Relaxed structures: HfSTe

In a sheet of HfSTe, one Te atom in 12 was replaced by Cl or Bi. All runs used one cell of 36 atoms, in which the atoms and the in-plane lattice relaxed.

A sheet of HfSTe, relaxed in PBEsol (VASP):
36
Lattice="11.1962 6.4641 0 -11.1962 6.4641 0 0 0 16.2338" pbc="T T F"
Te 0 0 6.514
Te -5.598 3.232 6.514
Te -1.866 3.232 6.514
Te 1.866 3.232 6.514
Te 5.598 3.232 6.514
Te -7.464 6.464 6.514
Te -3.732 6.464 6.514
Te 0 6.464 6.514
Te 3.732 6.464 6.514
Te 7.464 6.464 6.514
Te -1.866 9.696 6.514
Te 1.866 9.696 6.514
Hf -1.866 1.077 8.417
Hf 1.866 1.077 8.417
Hf -7.464 4.309 8.417
Hf -3.732 4.309 8.417
Hf 0 4.309 8.417
Hf 3.732 4.309 8.417
Hf 7.464 4.309 8.417
Hf -5.598 7.541 8.417
Hf -1.866 7.541 8.417
Hf 1.866 7.541 8.417
Hf 5.598 7.541 8.417
Hf 0 10.774 8.417
S -3.732 2.155 9.714
S 0 2.155 9.714
S 3.732 2.155 9.714
S -9.33 5.387 9.714
S -5.598 5.387 9.714
S -1.866 5.387 9.714
S 1.866 5.387 9.714
S 5.598 5.387 9.714
S 9.33 5.387 9.714
S -3.732 8.619 9.714
S 0 8.619 9.714
S 3.732 8.619 9.714

Cl substituting for Te in a sheet of HfSTe, 1 in 12, relaxed in PBEsol (VASP):
36
Lattice="11.1389 6.431 0 -11.1389 6.431 0 0 0 16.2338" pbc="T T F"
Te -5.589 3.227 6.475
Te -1.851 3.167 6.494
Te 1.851 3.167 6.494
Te 5.589 3.227 6.475
Te -3.713 6.431 6.461
Te 0 6.408 6.475
Te 3.713 6.431 6.461
Te -7.471 6.45 6.494
Te 7.471 6.45 6.494
Te -1.817 9.676 6.494
Te 1.817 9.676 6.494
Cl 0 0 7.003
Hf -7.444 4.298 8.395
Hf -3.739 4.306 8.38
Hf 0 4.266 8.395
Hf 3.739 4.306 8.38
Hf 7.444 4.298 8.395
Hf -5.541 7.516 8.38
Hf -1.86 7.472 8.38
Hf 1.86 7.472 8.38
Hf 5.541 7.516 8.38
Hf -1.917 1.107 8.451
Hf 1.917 1.107 8.451
Hf 0 10.649 8.451
S 0 2.138 9.727
S -3.733 2.155 9.734
S 3.733 2.155 9.734
S -9.287 5.362 9.727
S -5.573 5.367 9.703
S -1.861 5.352 9.703
S 1.861 5.352 9.703
S 5.573 5.367 9.703
S 9.287 5.362 9.727
S -3.705 8.574 9.703
S 0 8.552 9.734
S 3.705 8.574 9.703

Bi substituting for Te in a sheet of HfSTe, 1 in 12, relaxed in PBEsol (VASP):
36
Lattice="11.139 6.4311 0 -11.139 6.4311 0 0 0 16.2338" pbc="T T F"
Bi 0 0 6.335
Te -5.567 3.214 6.491
Te -1.823 3.168 6.512
Te 1.823 3.168 6.512
Te 5.567 3.214 6.491
Te -7.484 6.426 6.512
Te -3.713 6.431 6.48
Te 0 6.434 6.491
Te 3.713 6.431 6.48
Te 7.484 6.426 6.512
Te -1.832 9.7 6.512
Te 1.832 9.7 6.512
Hf -7.41 4.278 8.425
Hf -3.702 4.281 8.395
Hf 0 4.306 8.425
Hf 3.702 4.281 8.395
Hf 7.41 4.278 8.425
Hf -5.58 7.496 8.395
Hf -1.857 7.516 8.395
Hf 1.857 7.516 8.395
Hf 5.58 7.496 8.395
Hf -1.852 1.069 8.495
Hf 1.852 1.069 8.495
Hf 0 10.724 8.495
S -3.724 2.15 9.733
S 3.724 2.15 9.733
S -5.557 5.358 9.71
S -1.861 5.371 9.71
S 1.861 5.371 9.71
S 5.557 5.358 9.71
S -3.721 8.565 9.71
S 0 8.562 9.733
S 3.721 8.565 9.71
S 0 2.173 9.768
S -9.257 5.345 9.768
S 9.257 5.345 9.768
